Relaxed structures: GeTe

A uniaxial stress strained GeTe along [1-100]. Positive strain is tensile. The atoms and the rest of the lattice relaxed, so that the only stress is the imposed one.

GeTe (R3m), -1% uniaxial strain along [1-100], relaxed in HSE06 (our DFT code):
{"group": "Cm", "cell": {"a": 7.165, "b": 4.19, "c": 4.358, "beta": 122.82}, "sites": [["Ge", "2a", 0.0005, 0, 0.0033], ["Te", "2a", 0.0361, 0.5, 0.6065]]}

GeTe (R3m), -1% uniaxial strain along [1-100], relaxed in WC (Quantum ESPRESSO):
{"group": "Cm", "cell": {"a": 7.139, "b": 4.173, "c": 4.226, "beta": 123.9}, "sites": [["Ge", "2a", 0.0055, 0, 0.0183], ["Te", "2a", 0.0311, 0.5, 0.5915]]}

GeTe (R3m), -1% uniaxial strain along [1-100], relaxed in LDA (CP2K):
{"group": "Cm", "cell": {"a": 7.102, "b": 4.152, "c": 4.227, "beta": 123.68}, "sites": [["Ge", "2a", 0.0042, 0, 0.0145], ["Te", "2a", 0.0324, 0.5, 0.5953]]}

GeTe (R3m), -0.5% uniaxial strain along [1-100], relaxed in HSE06 (our DFT code):
{"group": "Cm", "cell": {"a": 7.202, "b": 4.185, "c": 4.365, "beta": 123.16}, "sites": [["Ge", "2a", 0.0009, 0, 0.0034], ["Te", "2a", 0.0357, 0.5, 0.6064]]}

GeTe (R3m), -0.5% uniaxial strain along [1-100], relaxed in PBEsol (our DFT code):
{"group": "Cm", "cell": {"a": 7.172, "b": 4.167, "c": 4.23, "beta": 124.22}, "sites": [["Ge", "2a", 0.006, 0, 0.0191], ["Te", "2a", 0.0306, 0.5, 0.5907]]}

GeTe (R3m), -0.5% uniaxial strain along [1-100], relaxed in r2SCAN (our DFT code):
{"group": "Cm", "cell": {"a": 7.216, "b": 4.193, "c": 4.401, "beta": 122.9}, "sites": [["Ge", "2a", 0.4996, 0.5, 0.0001], ["Te", "2a", 0.037, 0.5, 0.6097]]}

GeTe (R3m), -0.5% uniaxial strain along [1-100], relaxed in WC (Quantum ESPRESSO):
{"group": "Cm", "cell": {"a": 7.175, "b": 4.168, "c": 4.233, "beta": 124.21}, "sites": [["Ge", "2a", 0.0058, 0, 0.0184], ["Te", "2a", 0.0308, 0.5, 0.5914]]}

GeTe (R3m), -0.5% uniaxial strain along [1-100], relaxed in LDA (CP2K):
{"group": "Cm", "cell": {"a": 7.138, "b": 4.147, "c": 4.235, "beta": 124.0}, "sites": [["Ge", "2a", 0.0045, 0, 0.0147], ["Te", "2a", 0.0321, 0.5, 0.5951]]}

GeTe (R3m), +0.5% uniaxial strain along [1-100], relaxed in HSE06 (our DFT code):
{"group": "Cm", "cell": {"a": 7.274, "b": 4.174, "c": 4.381, "beta": 123.82}, "sites": [["Ge", "2a", 0.0016, 0, 0.0036], ["Te", "2a", 0.035, 0.5, 0.6062]]}

GeTe (R3m), +0.5% uniaxial strain along [1-100], relaxed in PBEsol (our DFT code):
{"group": "Cm", "cell": {"a": 7.245, "b": 4.157, "c": 4.248, "beta": 124.85}, "sites": [["Ge", "2a", 0.0069, 0, 0.0193], ["Te", "2a", 0.0297, 0.5, 0.5905]]}

GeTe (R3m), +0.5% uniaxial strain along [1-100], relaxed in r2SCAN (our DFT code):
{"group": "Cm", "cell": {"a": 7.288, "b": 4.181, "c": 4.418, "beta": 123.6}, "sites": [["Ge", "2a", 0.0005, 0, 0.0003], ["Te", "2a", 0.0361, 0.5, 0.6095]]}

GeTe (R3m), +0.5% uniaxial strain along [1-100], relaxed in WC (Quantum ESPRESSO):
{"group": "Cm", "cell": {"a": 7.248, "b": 4.159, "c": 4.25, "beta": 124.84}, "sites": [["Ge", "2a", 0.0067, 0, 0.0186], ["Te", "2a", 0.0299, 0.5, 0.5912]]}

GeTe (R3m), +0.5% uniaxial strain along [1-100], relaxed in LDA (CP2K):
{"group": "Cm", "cell": {"a": 7.21, "b": 4.137, "c": 4.252, "beta": 124.62}, "sites": [["Ge", "2a", 0.0055, 0, 0.0148], ["Te", "2a", 0.0311, 0.5, 0.595]]}

GeTe (R3m), +1% uniaxial strain along [1-100], relaxed in HSE06 (our DFT code):
{"group": "Cm", "cell": {"a": 7.31, "b": 4.168, "c": 4.39, "beta": 124.15}, "sites": [["Ge", "2a", 0.002, 0, 0.0036], ["Te", "2a", 0.0346, 0.5, 0.6062]]}

GeTe (R3m), +1% uniaxial strain along [1-100], relaxed in PBEsol (our DFT code):
{"group": "Cm", "cell": {"a": 7.281, "b": 4.151, "c": 4.258, "beta": 125.2}, "sites": [["Ge", "2a", 0.008, 0, 0.0195], ["Te", "2a", 0.0286, 0.5, 0.5903]]}

GeTe (R3m), +1% uniaxial strain along [1-100], relaxed in r2SCAN (our DFT code):
{"group": "Cm", "cell": {"a": 7.325, "b": 4.176, "c": 4.426, "beta": 123.98}, "sites": [["Ge", "2a", 0.4988, 0.5, 0.9993], ["Te", "2a", 0.4646, 0, 0.3909]]}

GeTe (R3m), +1% uniaxial strain along [1-100], relaxed in WC (Quantum ESPRESSO):
{"group": "Cm", "cell": {"a": 7.284, "b": 4.153, "c": 4.26, "beta": 125.18}, "sites": [["Ge", "2a", 0.0076, 0, 0.0188], ["Te", "2a", 0.029, 0.5, 0.591]]}

GeTe (R3m), +1% uniaxial strain along [1-100], relaxed in LDA (CP2K):
{"group": "Cm", "cell": {"a": 7.246, "b": 4.131, "c": 4.262, "beta": 124.96}, "sites": [["Ge", "2a", 0.0063, 0, 0.015], ["Te", "2a", 0.0303, 0.5, 0.5948]]}

GeTe (R3m), +1% uniaxial strain along [1-100], other dimensions held, relaxed in HSE06 (our DFT code):
{"group": "Cm", "cell": {"a": 7.31, "b": 4.179, "c": 4.386, "beta": 123.75}, "sites": [["Ge", "2a", 0.0007, 0, 0.0026], ["Te", "2a", 0.0359, 0.5, 0.6072]]}

GeTe (R3m), +1% uniaxial strain along [1-100], other dimensions held, relaxed in PBEsol (our DFT code):
{"group": "Cm", "cell": {"a": 7.281, "b": 4.162, "c": 4.252, "beta": 124.8}, "sites": [["Ge", "2a", 0.0056, 0, 0.0182], ["Te", "2a", 0.031, 0.5, 0.5916]]}

GeTe (R3m), +1% uniaxial strain along [1-100], other dimensions held, relaxed in r2SCAN (our DFT code):
{"group": "Cm", "cell": {"a": 7.325, "b": 4.187, "c": 4.422, "beta": 123.52}, "sites": [["Ge", "2a", 0.4995, 0.5, 0.9995], ["Te", "2a", 0.0371, 0.5, 0.6103]]}

GeTe (R3m), +1% uniaxial strain along [1-100], other dimensions held, relaxed in WC (Quantum ESPRESSO):
{"group": "Cm", "cell": {"a": 7.284, "b": 4.164, "c": 4.255, "beta": 124.79}, "sites": [["Ge", "2a", 0.0054, 0, 0.0175], ["Te", "2a", 0.0312, 0.5, 0.5923]]}

GeTe (R3m), +1% uniaxial strain along [1-100], other dimensions held, relaxed in LDA (CP2K):
{"group": "Cm", "cell": {"a": 7.246, "b": 4.142, "c": 4.256, "beta": 124.57}, "sites": [["Ge", "2a", 0.0043, 0, 0.0137], ["Te", "2a", 0.0323, 0.5, 0.5961]]}
